Relaxed structures from a DFT study of interstitial Al in InSb (F-43m)

They can include metastable forms and reference structures, such as a clean host or a free molecule. Learned potentials proposed many of the starting structures, and made any amorphous part.

A periodic cell (AlIn27Sb27, charge +1), relaxed in r2SCAN+rVV10:
55
Lattice="9.7811 0 -9.7811 0 9.7811 -9.7811 9.7811 9.7811 0" pbc="T T T"
Sb 11.421 11.413 -17.935
Sb 14.677 14.67 -17.945
Sb 17.918 17.932 -17.918
In 9.785 6.55 -16.279
In 13.022 9.798 -16.269
In 16.3 13.058 -16.301
Sb 14.678 11.427 -14.677
Sb 11.37 14.66 -14.683
Sb 17.943 14.672 -14.683
Sb 14.665 17.934 -14.667
Sb 11.409 8.164 -14.647
Sb 8.141 11.414 -14.65
In 9.783 3.278 -13.037
In 6.598 6.526 -13.021
In 13.036 6.523 -13.032
In 9.78 9.792 -13.03
In 16.268 9.797 -13.018
In 13.029 12.993 -13.033
Al 13.031 16.368 -13.013
Sb 11.41 4.894 -11.407
Sb 8.163 8.181 -11.38
Sb 14.651 8.159 -11.405
Sb 4.911 11.427 -11.386
Sb 11.39 11.416 -11.385
Sb 17.928 11.421 -11.427
Sb 8.117 14.668 -11.379
Sb 14.679 14.666 -11.384
Sb 11.383 17.937 -11.386
In 13.038 3.266 -9.783
In 9.787 6.516 -9.778
In 16.284 6.543 -9.778
In 6.524 9.789 -9.751
In 13.036 9.786 -9.777
In 9.771 13.053 -9.768
In 9.706 0.043 -9.724
In 6.546 3.21 -9.746
In 3.259 6.523 -9.682
Sb 11.386 8.181 -8.155
Sb 8.138 4.92 -8.146
Sb 4.888 8.186 -8.113
Sb 8.146 11.428 -8.139
Sb 14.648 11.417 -8.143
Sb 11.38 14.669 -8.116
In 6.553 0.04 -6.559
In 9.741 3.213 -6.554
In 13.02 6.516 -6.588
In 3.261 3.276 -6.506
In 6.508 6.525 -6.504
In 9.76 9.79 -6.512
Sb 4.883 4.9 -4.879
Sb 8.112 8.19 -4.885
Sb 11.386 11.436 -4.905
In 6.512 3.272 -3.259
In 9.681 6.523 -3.257
In 3.241 0.086 -3.24

A periodic cell (AlIn27Sb27, charge -1), relaxed in r2SCAN+rVV10:
55
Lattice="9.7811 0 -9.7811 0 9.7811 -9.7811 9.7811 9.7811 0" pbc="T T T"
In 13.04 13.066 -19.521
Sb 11.378 11.435 -17.924
Sb 14.709 14.687 -17.892
Sb 17.923 17.951 -17.944
In 13.021 9.818 -16.291
In 9.783 13.076 -16.263
Sb 11.396 8.164 -14.671
Sb 8.116 11.432 -14.679
Al 14.645 14.655 -14.687
Sb 17.94 14.674 -14.712
Sb 14.662 17.965 -14.651
Sb 14.675 11.437 -14.642
Sb 11.416 14.702 -14.607
In 9.738 9.783 -13.077
In 9.76 3.282 -13.042
In 6.54 6.532 -13.013
In 13.024 6.558 -13.011
In 16.292 9.793 -13.015
In 12.942 12.946 -12.927
Sb 11.405 4.905 -11.389
Sb 8.135 8.169 -11.411
Sb 14.668 8.175 -11.375
Sb 4.855 11.431 -11.405
Sb 17.913 11.458 -11.398
Sb 8.139 14.667 -11.39
Sb 14.618 14.695 -11.379
Sb 11.361 17.96 -11.382
Sb 11.325 11.337 -11.33
In 6.488 3.29 -9.774
In 9.765 6.529 -9.773
In 6.468 9.776 -9.8
In 19.519 9.814 -9.781
In 9.787 13.076 -9.761
In 12.985 16.329 -9.764
In 13.076 9.815 -9.736
Sb 11.376 8.214 -8.16
Sb 8.232 11.322 -8.221
Sb 8.143 4.911 -8.132
Sb 4.869 8.173 -8.134
Sb 14.678 11.455 -8.104
Sb 11.426 14.681 -8.123
In 12.972 6.591 -6.566
In 6.619 12.914 -6.61
In 9.774 16.313 -6.556
In 3.267 3.298 -6.487
In 6.526 6.562 -6.507
In 16.291 9.77 -6.536
In 9.807 9.807 -6.447
Sb 4.896 4.938 -4.858
Sb 8.155 8.18 -4.857
Sb 11.438 11.454 -4.851
In 6.506 3.27 -3.24
In 9.735 6.513 -3.225
In 12.998 9.771 -3.23
In 6.519 6.507 -0.01

A periodic cell (AlIn27Sb27, atomic moments summing to 0.5 μB), relaxed in r2SCAN+rVV10:
55
Lattice="9.7811 0 -9.7811 0 9.7811 -9.7811 9.7811 9.7811 0" pbc="T T T"
In 13.033 13.062 -19.522
Sb 11.38 11.435 -17.921
Sb 14.702 14.679 -17.889
Sb 17.922 17.95 -17.938
In 13.018 9.815 -16.294
In 9.782 13.071 -16.271
In 19.553 16.318 -16.324
Sb 11.398 8.163 -14.673
Sb 8.118 11.437 -14.676
Al 14.644 14.635 -14.69
Sb 17.914 14.674 -14.706
Sb 14.654 17.938 -14.66
Sb 14.668 11.438 -14.649
Sb 11.431 14.694 -14.623
In 9.743 9.785 -13.082
In 9.759 3.287 -13.033
In 6.56 6.556 -12.982
In 13.025 6.554 -13.017
In 16.296 9.796 -13.008
In 9.757 16.306 -13.01
In 12.932 12.931 -12.916
Sb 11.406 4.908 -11.394
Sb 8.155 8.194 -11.388
Sb 14.666 8.169 -11.383
Sb 4.857 11.434 -11.403
Sb 17.915 11.453 -11.394
Sb 8.134 14.673 -11.406
Sb 14.62 14.688 -11.397
Sb 11.374 17.959 -11.386
Sb 11.314 11.33 -11.32
In 9.749 0.032 -9.773
In 6.499 3.292 -9.77
In 3.216 6.548 -9.76
In 9.767 6.52 -9.774
In 6.46 9.779 -9.792
In 9.783 13.089 -9.763
In 6.524 16.3 -9.784
In 13.083 9.813 -9.738
Sb 11.353 8.234 -8.178
Sb 8.239 11.317 -8.23
Sb 8.142 4.916 -8.13
Sb 4.866 8.17 -8.13
Sb 14.681 11.452 -8.108
Sb 11.421 14.684 -8.12
In 12.954 6.603 -6.597
In 6.628 12.904 -6.618
In 3.27 3.294 -6.484
In 6.521 6.557 -6.505
In 16.296 9.775 -6.523
In 9.798 9.804 -6.438
Sb 4.891 4.937 -4.862
Sb 8.146 8.173 -4.856
Sb 11.429 11.454 -4.851
In 6.497 3.269 -3.247
In 13.012 9.777 -3.234

A periodic cell (AlIn27Sb27, charge +1), relaxed in r2SCAN+rVV10:
55
Lattice="9.7811 0 -9.7811 0 9.7811 -9.7811 9.7811 9.7811 0" pbc="T T T"
In 13.042 13.039 -19.554
Sb 11.411 11.411 -17.934
Sb 14.69 14.672 -17.918
Sb 17.94 17.931 -17.943
In 9.794 13.041 -16.302
In 16.309 19.542 -16.31
Sb 11.415 8.147 -14.675
Sb 8.138 11.418 -14.688
Sb 14.67 11.423 -14.669
Al 14.662 14.631 -14.666
Sb 11.438 14.67 -14.656
Sb 17.902 14.67 -14.689
Sb 14.669 17.897 -14.677
In 9.777 9.789 -13.093
In 19.55 13.04 -13.044
In 13.038 19.545 -13.038
In 6.619 6.606 -12.938
In 12.929 12.915 -12.93
Sb 11.412 4.888 -11.416
Sb 14.673 8.145 -11.42
Sb 8.211 8.226 -11.353
Sb 4.879 11.418 -11.426
Sb 17.933 11.411 -11.411
Sb 8.137 14.676 -11.433
Sb 14.649 14.667 -11.434
Sb 11.405 17.933 -11.407
Sb 11.319 11.334 -11.316
In 9.783 0.006 -9.783
In 3.251 6.529 -9.776
In 9.784 6.484 -9.78
In 6.474 9.79 -9.785
In 13.096 9.786 -9.774
In 16.302 13.041 -9.792
In 9.782 13.107 -9.774
Sb 8.15 4.889 -8.15
Sb 11.352 8.231 -8.211
Sb 8.24 11.338 -8.232
Sb 4.891 8.148 -8.148
Sb 14.687 11.42 -8.138
Sb 11.431 14.68 -8.129
In 12.945 6.601 -6.629
In 6.622 12.926 -6.628
In 3.272 3.256 -6.511
In 0.001 6.526 -6.527
In 6.524 6.518 -6.523
In 3.256 9.78 -6.527
In 9.791 9.787 -6.467
Sb 4.891 4.899 -4.891
Sb 8.146 8.145 -4.889
Sb 11.426 11.422 -4.877
In 6.514 3.256 -3.269
In 3.257 6.519 -3.26
In 9.78 6.527 -3.253
In 6.53 9.779 -3.253
In 6.536 6.528 -0.011

A periodic cell (AlIn64Sb64, charge +1), relaxed in r2SCAN+rVV10:
129
Lattice="-13.0415 0 13.0415 0 13.0415 13.0415 -13.0415 13.0415 0" pbc="T T T"
In -3.263 3.267 0.008
In -6.476 6.474 0.05
In -0.05 0.047 0.051
In -9.78 9.778 0.101
In -3.264 0.017 3.263
In -6.519 3.266 3.266
In -0.011 3.266 3.261
In -9.779 6.52 3.282
In -3.264 6.525 3.263
In -13.052 9.793 3.284
In -6.516 9.779 3.28
In -9.791 13.056 3.279
Sb -4.894 4.9 4.892
Sb -8.154 8.156 4.901
Sb -11.412 11.417 4.901
Sb -14.672 14.678 4.896
In -6.475 0.047 6.476
In -9.778 3.281 6.518
In -3.266 3.267 6.516
In -13.038 6.528 6.528
In -6.523 6.524 6.523
In -0.049 6.474 6.478
In -16.286 9.793 6.518
In -9.782 9.787 6.529
In -3.28 9.779 6.515
In -13.044 13.048 6.524
In -6.526 13.043 6.526
In -9.791 16.29 6.514
Sb -8.156 4.903 8.155
Sb -11.413 8.159 8.154
Sb -4.902 8.157 8.153
Sb -14.667 11.417 8.155
Sb -8.155 11.418 8.154
Sb -17.926 14.686 8.162
Sb -11.414 14.672 8.155
Sb -14.687 17.925 8.164
In -9.784 0.099 9.782
In -13.05 3.281 9.79
In -6.52 3.281 9.777
In -16.284 6.52 9.787
In -9.784 6.534 9.782
In -3.284 6.519 9.778
In -19.468 9.778 9.789
In -13.038 9.788 9.784
In -6.53 9.787 9.782
In -0.103 9.78 9.78
In -9.784 13.043 9.784
In -16.289 13.055 9.778
In -3.28 13.057 9.79
In -13.055 16.288 9.78
In -6.518 16.291 9.789
In -9.786 19.468 9.785
Sb -11.412 4.904 11.41
Sb -14.665 8.158 11.412
Sb -8.155 8.159 11.412
Sb -17.903 11.435 11.434
Sb -11.414 11.418 11.413
Sb -4.902 11.417 11.411
Sb -21.174 14.703 11.434
Sb -14.675 14.674 11.423
Sb -8.156 14.672 11.413
Sb -17.937 17.934 11.419
Sb -11.437 17.903 11.436
Sb -14.708 21.175 11.436
In -9.79 3.282 13.047
In -13.046 6.522 13.043
In -6.529 6.528 13.037
In -9.786 9.788 13.037
In -3.284 9.792 13.05
In -13.042 13.041 13.044
In -6.524 13.049 13.044
In -16.306 16.306 13.046
In -16.287 9.779 13.05
In -19.558 13.049 13.051
In -9.781 16.289 13.054
In -13.051 19.56 13.05
Sb -14.676 4.899 14.674
Sb -17.926 8.165 14.681
Sb -11.415 8.156 14.664
Sb -21.175 11.436 14.706
Sb -14.674 11.421 14.675
Sb -8.156 11.418 14.665
Sb -24.447 14.687 14.681
Sb -17.931 14.679 14.678
Sb -11.422 14.675 14.676
Sb -4.896 14.68 14.672
Sb -21.187 17.935 14.671
Sb -14.679 17.932 14.678
Sb -8.164 17.926 14.686
Sb -17.938 21.189 14.673
Sb -11.438 21.175 14.707
Sb -14.687 24.446 14.686
In -9.789 6.52 16.282
In -13.051 9.778 16.287
In -6.52 9.793 16.285
In -16.305 13.047 16.304
In -9.777 13.055 16.289
In -19.563 16.307 16.304
In -13.046 16.307 16.305
In -16.304 19.568 16.303
Sb -14.681 8.163 17.927
Sb -17.934 11.422 17.934
Sb -11.434 11.435 17.903
Sb -21.187 14.677 17.934
Sb -14.678 14.679 17.93
Sb -8.162 14.685 17.927
Sb -24.446 17.928 17.921
Sb -17.929 17.934 17.929
Sb -11.42 17.935 17.936
Sb -21.174 21.175 17.902
Sb -14.674 21.189 17.937
Sb -17.923 24.446 17.921
In -9.789 9.779 19.467
In -13.051 13.049 19.557
In -16.305 16.307 19.562
In -19.559 19.559 19.557
Sb -14.707 11.437 21.174
Sb -17.935 14.678 21.187
Sb -11.436 14.704 21.173
Sb -21.176 17.906 21.173
Sb -14.673 17.935 21.187
Sb -24.47 21.178 21.182
Sb -17.904 21.175 21.173
Sb -21.18 24.463 21.18
Al -22.826 22.843 22.826
Sb -14.682 14.686 24.447
Sb -17.923 17.927 24.443
Sb -21.182 21.175 24.469
Sb -24.469 24.463 24.469

A periodic cell (AlIn27Sb27, charge +1), relaxed in HSE06:
55
Lattice="9.7811 0 -9.7811 0 9.7811 -9.7811 9.7811 9.7811 0" pbc="T T T"
Sb 11.421 11.413 -17.935
Sb 14.677 14.67 -17.945
Sb 17.918 17.932 -17.918
In 9.785 6.55 -16.279
In 13.022 9.798 -16.269
In 16.3 13.058 -16.301
Sb 14.678 11.427 -14.677
Sb 11.37 14.66 -14.683
Sb 17.943 14.672 -14.683
Sb 14.665 17.934 -14.667
Sb 11.409 8.164 -14.647
Sb 8.141 11.414 -14.65
In 9.783 3.278 -13.037
In 6.598 6.526 -13.021
In 13.036 6.523 -13.032
In 9.78 9.792 -13.03
In 16.268 9.797 -13.018
In 13.029 12.993 -13.033
Al 13.031 16.368 -13.013
Sb 11.41 4.894 -11.407
Sb 8.163 8.181 -11.38
Sb 14.651 8.159 -11.405
Sb 4.911 11.427 -11.386
Sb 11.39 11.416 -11.385
Sb 17.928 11.421 -11.427
Sb 8.117 14.668 -11.379
Sb 14.679 14.666 -11.384
Sb 11.383 17.937 -11.386
In 13.038 3.266 -9.783
In 9.787 6.516 -9.778
In 16.284 6.543 -9.778
In 6.524 9.789 -9.751
In 13.036 9.786 -9.777
In 9.771 13.053 -9.768
In 9.706 0.043 -9.724
In 6.546 3.21 -9.746
In 3.259 6.523 -9.682
Sb 11.386 8.181 -8.155
Sb 8.138 4.92 -8.146
Sb 4.888 8.186 -8.113
Sb 8.146 11.428 -8.139
Sb 14.648 11.417 -8.143
Sb 11.38 14.669 -8.116
In 6.553 0.04 -6.559
In 9.741 3.213 -6.554
In 13.02 6.516 -6.588
In 3.261 3.276 -6.506
In 6.508 6.525 -6.504
In 9.76 9.79 -6.512
Sb 4.883 4.9 -4.879
Sb 8.112 8.19 -4.885
Sb 11.386 11.436 -4.905
In 6.512 3.272 -3.259
In 9.681 6.523 -3.257
In 3.241 0.086 -3.24

A periodic cell (AlIn27Sb27, net moment 1 μB), relaxed in HSE06:
55
Lattice="9.7811 0 -9.7811 0 9.7811 -9.7811 9.7811 9.7811 0" pbc="T T T"
Sb 11.421 11.413 -17.929
Sb 14.688 14.672 -17.936
Sb 17.916 17.942 -17.926
In 9.777 6.548 -16.288
In 13.023 9.794 -16.273
In 16.302 13.052 -16.3
Sb 14.685 11.422 -14.677
Sb 11.383 14.667 -14.67
Sb 17.948 14.678 -14.683
Sb 14.654 17.941 -14.665
Sb 11.408 8.164 -14.648
Sb 8.14 11.414 -14.646
In 9.776 3.279 -13.036
In 6.591 6.523 -13.024
In 13.034 6.523 -13.031
In 9.779 9.791 -13.031
In 16.268 9.792 -13.027
In 13.02 12.976 -13.041
Al 13.034 16.358 -13.02
Sb 11.409 4.897 -11.402
Sb 8.164 8.186 -11.38
Sb 14.657 8.162 -11.402
Sb 4.907 11.437 -11.381
Sb 11.39 11.413 -11.376
Sb 17.928 11.419 -11.422
Sb 8.124 14.671 -11.372
Sb 14.674 14.663 -11.39
Sb 11.391 17.942 -11.403
In 13.034 3.271 -9.773
In 9.784 6.523 -9.775
In 16.28 6.536 -9.78
In 6.519 9.793 -9.756
In 13.032 9.783 -9.78
In 9.767 13.048 -9.767
In 9.718 0.032 -9.733
In 6.543 3.214 -9.748
In 3.254 6.521 -9.691
Sb 8.141 4.921 -8.14
Sb 4.89 8.188 -8.114
Sb 11.393 8.186 -8.149
Sb 8.148 11.428 -8.137
Sb 14.652 11.415 -8.141
Sb 11.38 14.674 -8.114
In 6.55 0.027 -6.552
In 13.015 6.506 -6.593
In 9.747 3.218 -6.54
In 3.259 3.276 -6.513
In 6.505 6.527 -6.503
In 9.759 9.791 -6.517
Sb 4.884 4.9 -4.875
Sb 8.119 8.193 -4.885
Sb 11.385 11.445 -4.904
In 6.514 3.272 -3.253
In 9.677 6.514 -3.264
In 3.245 0.095 -3.249

A periodic cell (AlIn27Sb27, charge -1), relaxed in HSE06:
55
Lattice="9.7811 0 -9.7811 0 9.7811 -9.7811 9.7811 9.7811 0" pbc="T T T"
In 13.044 13.065 -19.525
Sb 11.379 11.438 -17.923
Sb 14.708 14.69 -17.902
Sb 17.926 17.951 -17.945
In 13.021 9.818 -16.292
In 9.782 13.075 -16.261
Sb 11.397 8.166 -14.673
Sb 8.117 11.432 -14.679
Al 14.642 14.656 -14.688
Sb 17.952 14.677 -14.709
Sb 14.662 17.977 -14.651
Sb 14.672 11.439 -14.645
Sb 11.408 14.702 -14.604
In 9.738 9.78 -13.072
In 9.764 3.279 -13.042
In 6.526 6.523 -13.023
In 13.026 6.56 -13.013
In 16.295 9.799 -13.015
In 12.945 12.954 -12.926
Sb 11.406 4.904 -11.391
Sb 8.129 8.161 -11.415
Sb 14.671 8.179 -11.379
Sb 4.856 11.429 -11.408
Sb 17.918 11.457 -11.393
Sb 8.137 14.667 -11.392
Sb 14.619 14.693 -11.37
Sb 11.364 17.957 -11.384
Sb 11.327 11.34 -11.333
In 6.49 3.287 -9.771
In 9.764 6.529 -9.773
In 6.472 9.776 -9.799
In 19.526 9.811 -9.779
In 9.785 13.075 -9.759
In 12.985 16.323 -9.763
In 13.072 9.812 -9.737
Sb 11.378 8.206 -8.157
Sb 8.223 11.33 -8.215
Sb 8.141 4.909 -8.129
Sb 4.866 8.172 -8.135
Sb 14.68 11.451 -8.106
Sb 11.424 14.681 -8.122
In 12.98 6.589 -6.554
In 6.617 12.93 -6.602
In 9.776 16.312 -6.557
In 3.266 3.294 -6.489
In 6.523 6.563 -6.505
In 9.805 9.806 -6.453
In 16.295 9.771 -6.537
Sb 4.893 4.935 -4.86
Sb 8.152 8.183 -4.858
Sb 11.436 11.451 -4.852
In 6.506 3.271 -3.242
In 9.732 6.513 -3.224
In 12.997 9.771 -3.231
In 6.522 6.509 -0.013

A periodic cell (AlIn27Sb27, net moment 1 μB), relaxed in HSE06:
55
Lattice="9.7811 0 -9.7811 0 9.7811 -9.7811 9.7811 9.7811 0" pbc="T T T"
In 13.035 13.062 -19.531
Sb 11.384 11.436 -17.921
Sb 14.695 14.682 -17.9
Sb 17.926 17.95 -17.937
In 13.018 9.809 -16.294
Sb 11.395 8.164 -14.668
Sb 8.12 11.433 -14.672
Al 14.641 14.634 -14.69
Sb 17.926 14.676 -14.697
Sb 14.655 17.949 -14.661
Sb 14.666 11.433 -14.65
Sb 11.419 14.692 -14.624
In 9.744 9.786 -13.072
In 9.765 3.283 -13.033
In 6.549 6.553 -12.99
In 13.026 6.555 -13.018
In 16.299 9.797 -13.009
In 9.754 16.306 -13.008
In 12.936 12.943 -12.92
Sb 11.403 4.911 -11.393
Sb 8.146 8.182 -11.395
Sb 14.666 8.171 -11.384
Sb 4.863 11.429 -11.406
Sb 17.919 11.451 -11.392
Sb 8.135 14.675 -11.402
Sb 14.625 14.685 -11.388
Sb 11.377 17.955 -11.384
Sb 11.322 11.342 -11.327
In 9.754 0.03 -9.774
In 6.5 3.288 -9.766
In 3.217 6.543 -9.759
In 9.765 6.525 -9.773
In 6.47 9.782 -9.791
In 9.78 13.088 -9.762
In 13.075 9.81 -9.742
Sb 11.363 8.22 -8.171
Sb 8.225 11.334 -8.217
Sb 8.141 4.916 -8.13
Sb 4.87 8.169 -8.135
Sb 14.675 11.446 -8.111
Sb 11.418 14.683 -8.123
In 12.96 6.601 -6.584
In 6.621 12.924 -6.609
In 3.264 3.292 -6.489
In 9.779 3.289 -6.49
In 6.519 6.558 -6.504
In 16.297 9.777 -6.524
In 9.774 16.315 -6.541
In 9.795 9.804 -6.449
Sb 4.888 4.931 -4.865
Sb 8.147 8.174 -4.859
Sb 11.426 11.446 -4.857
In 6.503 3.273 -3.245
In 13.01 9.777 -3.234
In 6.526 6.521 -0.004

A periodic cell (AlIn27Sb27, charge +1), relaxed in DD-RSH-CAM:
55
Lattice="9.7811 0 -9.7811 0 9.7811 -9.7811 9.7811 9.7811 0" pbc="T T T"
Sb 11.421 11.413 -17.935
Sb 14.677 14.67 -17.945
Sb 17.918 17.932 -17.918
In 9.785 6.55 -16.279
In 13.022 9.798 -16.269
In 16.3 13.058 -16.301
Sb 14.678 11.427 -14.677
Sb 11.37 14.66 -14.683
Sb 17.943 14.672 -14.683
Sb 14.665 17.934 -14.667
Sb 11.409 8.164 -14.647
Sb 8.141 11.414 -14.65
In 9.783 3.278 -13.037
In 6.598 6.526 -13.021
In 13.036 6.523 -13.032
In 9.78 9.792 -13.03
In 16.268 9.797 -13.018
In 13.029 12.993 -13.033
Al 13.031 16.368 -13.013
Sb 11.41 4.894 -11.407
Sb 8.163 8.181 -11.38
Sb 14.651 8.159 -11.405
Sb 4.911 11.427 -11.386
Sb 11.39 11.416 -11.385
Sb 17.928 11.421 -11.427
Sb 8.117 14.668 -11.379
Sb 14.679 14.666 -11.384
Sb 11.383 17.937 -11.386
In 13.038 3.266 -9.783
In 9.787 6.516 -9.778
In 16.284 6.543 -9.778
In 6.524 9.789 -9.751
In 13.036 9.786 -9.777
In 9.771 13.053 -9.768
In 9.706 0.043 -9.724
In 6.546 3.21 -9.746
In 3.259 6.523 -9.682
Sb 11.386 8.181 -8.155
Sb 8.138 4.92 -8.146
Sb 4.888 8.186 -8.113
Sb 8.146 11.428 -8.139
Sb 14.648 11.417 -8.143
Sb 11.38 14.669 -8.116
In 6.553 0.04 -6.559
In 9.741 3.213 -6.554
In 13.02 6.516 -6.588
In 3.261 3.276 -6.506
In 6.508 6.525 -6.504
In 9.76 9.79 -6.512
Sb 4.883 4.9 -4.879
Sb 8.112 8.19 -4.885
Sb 11.386 11.436 -4.905
In 6.512 3.272 -3.259
In 9.681 6.523 -3.257
In 3.241 0.086 -3.24

A periodic cell (AlIn27Sb27, net moment 1 μB), relaxed in DD-RSH-CAM:
55
Lattice="9.7811 0 -9.7811 0 9.7811 -9.7811 9.7811 9.7811 0" pbc="T T T"
Sb 11.421 11.413 -17.929
Sb 14.688 14.672 -17.936
Sb 17.916 17.942 -17.926
In 9.777 6.548 -16.288
In 13.023 9.794 -16.273
In 16.302 13.052 -16.3
Sb 14.685 11.422 -14.677
Sb 11.383 14.667 -14.67
Sb 17.948 14.678 -14.683
Sb 14.654 17.941 -14.665
Sb 11.408 8.164 -14.648
Sb 8.14 11.414 -14.646
In 9.776 3.279 -13.036
In 6.591 6.523 -13.024
In 13.034 6.523 -13.031
In 9.779 9.791 -13.031
In 16.268 9.792 -13.027
In 13.02 12.976 -13.041
Al 13.034 16.358 -13.02
Sb 11.409 4.897 -11.402
Sb 8.164 8.186 -11.38
Sb 14.657 8.162 -11.402
Sb 4.907 11.437 -11.381
Sb 11.39 11.413 -11.376
Sb 17.928 11.419 -11.422
Sb 8.124 14.671 -11.372
Sb 14.674 14.663 -11.39
Sb 11.391 17.942 -11.403
In 13.034 3.271 -9.773
In 9.784 6.523 -9.775
In 16.28 6.536 -9.78
In 6.519 9.793 -9.756
In 13.032 9.783 -9.78
In 9.767 13.048 -9.767
In 9.718 0.032 -9.733
In 6.543 3.214 -9.748
In 3.254 6.521 -9.691
Sb 8.141 4.921 -8.14
Sb 4.89 8.188 -8.114
Sb 11.393 8.186 -8.149
Sb 8.148 11.428 -8.137
Sb 14.652 11.415 -8.141
Sb 11.38 14.674 -8.114
In 6.55 0.027 -6.552
In 13.015 6.506 -6.593
In 9.747 3.218 -6.54
In 3.259 3.276 -6.513
In 6.505 6.527 -6.503
In 9.759 9.791 -6.517
Sb 4.884 4.9 -4.875
Sb 8.119 8.193 -4.885
Sb 11.385 11.445 -4.904
In 6.514 3.272 -3.253
In 9.677 6.514 -3.264
In 3.245 0.095 -3.249

A periodic cell (AlIn27Sb27, charge -1), relaxed in DD-RSH-CAM:
55
Lattice="9.7811 0 -9.7811 0 9.7811 -9.7811 9.7811 9.7811 0" pbc="T T T"
In 13.04 13.066 -19.521
Sb 11.378 11.435 -17.924
Sb 14.709 14.687 -17.892
Sb 17.923 17.951 -17.944
In 13.021 9.818 -16.291
In 9.783 13.076 -16.263
Sb 11.396 8.164 -14.671
Sb 8.116 11.432 -14.679
Al 14.645 14.655 -14.687
Sb 17.94 14.674 -14.712
Sb 14.662 17.965 -14.651
Sb 14.675 11.437 -14.642
Sb 11.416 14.702 -14.607
In 9.738 9.783 -13.077
In 9.76 3.282 -13.042
In 6.54 6.532 -13.013
In 13.024 6.558 -13.011
In 16.292 9.793 -13.015
In 12.942 12.946 -12.927
Sb 11.405 4.905 -11.389
Sb 8.135 8.169 -11.411
Sb 14.668 8.175 -11.375
Sb 4.855 11.431 -11.405
Sb 17.913 11.458 -11.398
Sb 8.139 14.667 -11.39
Sb 14.618 14.695 -11.379
Sb 11.361 17.96 -11.382
Sb 11.325 11.337 -11.33
In 6.488 3.29 -9.774
In 9.765 6.529 -9.773
In 6.468 9.776 -9.8
In 19.519 9.814 -9.781
In 9.787 13.076 -9.761
In 12.985 16.329 -9.764
In 13.076 9.815 -9.736
Sb 11.376 8.214 -8.16
Sb 8.232 11.322 -8.221
Sb 8.143 4.911 -8.132
Sb 4.869 8.173 -8.134
Sb 14.678 11.455 -8.104
Sb 11.426 14.681 -8.123
In 12.972 6.591 -6.566
In 6.619 12.914 -6.61
In 9.774 16.313 -6.556
In 3.267 3.298 -6.487
In 6.526 6.562 -6.507
In 16.291 9.77 -6.536
In 9.807 9.807 -6.447
Sb 4.896 4.938 -4.858
Sb 8.155 8.18 -4.857
Sb 11.438 11.454 -4.851
In 6.506 3.27 -3.24
In 9.735 6.513 -3.225
In 12.998 9.771 -3.23
In 6.519 6.507 -0.01

A periodic cell (AlIn27Sb27, net moment 1 μB), relaxed in DD-RSH-CAM:
55
Lattice="9.7811 0 -9.7811 0 9.7811 -9.7811 9.7811 9.7811 0" pbc="T T T"
In 13.033 13.062 -19.522
Sb 11.38 11.435 -17.921
Sb 14.702 14.679 -17.889
Sb 17.922 17.95 -17.938
In 13.018 9.815 -16.294
In 9.782 13.071 -16.271
In 19.553 16.318 -16.324
Sb 11.398 8.163 -14.673
Sb 8.118 11.437 -14.676
Al 14.644 14.635 -14.69
Sb 17.914 14.674 -14.706
Sb 14.654 17.938 -14.66
Sb 14.668 11.438 -14.649
Sb 11.431 14.694 -14.623
In 9.743 9.785 -13.082
In 9.759 3.287 -13.033
In 6.56 6.556 -12.982
In 13.025 6.554 -13.017
In 16.296 9.796 -13.008
In 9.757 16.306 -13.01
In 12.932 12.931 -12.916
Sb 11.406 4.908 -11.394
Sb 8.155 8.194 -11.388
Sb 14.666 8.169 -11.383
Sb 4.857 11.434 -11.403
Sb 17.915 11.453 -11.394
Sb 8.134 14.673 -11.406
Sb 14.62 14.688 -11.397
Sb 11.374 17.959 -11.386
Sb 11.314 11.33 -11.32
In 9.749 0.032 -9.773
In 6.499 3.292 -9.77
In 3.216 6.548 -9.76
In 9.767 6.52 -9.774
In 6.46 9.779 -9.792
In 9.783 13.089 -9.763
In 6.524 16.3 -9.784
In 13.083 9.813 -9.738
Sb 11.353 8.234 -8.178
Sb 8.239 11.317 -8.23
Sb 8.142 4.916 -8.13
Sb 4.866 8.17 -8.13
Sb 14.681 11.452 -8.108
Sb 11.421 14.684 -8.12
In 12.954 6.603 -6.597
In 6.628 12.904 -6.618
In 3.27 3.294 -6.484
In 6.521 6.557 -6.505
In 16.296 9.775 -6.523
In 9.798 9.804 -6.438
Sb 4.891 4.937 -4.862
Sb 8.146 8.173 -4.856
Sb 11.429 11.454 -4.851
In 6.497 3.269 -3.247
In 13.012 9.777 -3.234
